Crystal record: ScTaRuFe (P4mm)

The starting structure is that of TiFe (Pm-3m), with Ti replaced by equal parts of Sc and Ta and half of the Fe replaced by Ru in one ordered arrangement.

We optimised the atoms and lattice with plane-wave PBEsol in VASP, keeping the symmetry. For comparison we relaxed it with the machine-learned potential SevenNet-l3i5.

Computing times, on virtual CPUs of a shared server
Method | k-points | One run
PBEsol (VASP) | 13×13×6 | 3.7 min on 1 CPU
SevenNet-l3i5 | n/a | under 1 s on 1 CPU
One run is the wall time to compute the 4-atom cell from scratch, at fixed geometry with those k-points, plus any analysis of its bands, orbitals and charges, which differs between methods.

The density of states is a broadened average over interpolated bands, and can be 20% or more from the value at the Fermi level itself. The Fermi velocity is from interpolated bands, which at times puts it 10 to 20% too low. Bulk ScTaRuFe was computed with parallel spins. At its relaxed geometry under PBEsol, the lower of two antiparallel starts ends within 15 meV per magnetic atom, so the true order is left open.

Tetragonal, P4mm (No. 99), with a = 3.091 Å, c = 6.249 Å
Sc 1a (0, 0, 0.005)
Fe 1b (1/2, 1/2, 0.267)
Ru 1b (1/2, 1/2, 0.738)
Ta 1a (0, 0, 0.491)

Property | PBEsol | SevenNet-l3i5
Formation energy (eV/atom) | −0.411 | −0.390
Spin moment per atom (μB) | 0.02 | n/a
Volume per atom (Å³) | 14.93 | 15.50
Bulk modulus (GPa) | n/a | 137
Density of states at E_F (states/eV per atom) | 0.37 | n/a
Highest phonon at Γ (cm⁻¹) | 299 | 254
Mean Fermi velocity (10⁵ m/s) | 3.0 | n/a

It has no band gap in PBEsol. With 17×17×9 k-points in place of 13×13×6, PBEsol gives a mean Fermi velocity of 3.3 × 10⁵ m/s.

At 0 K, PBEsol finds no imaginary vibration at the zone centre.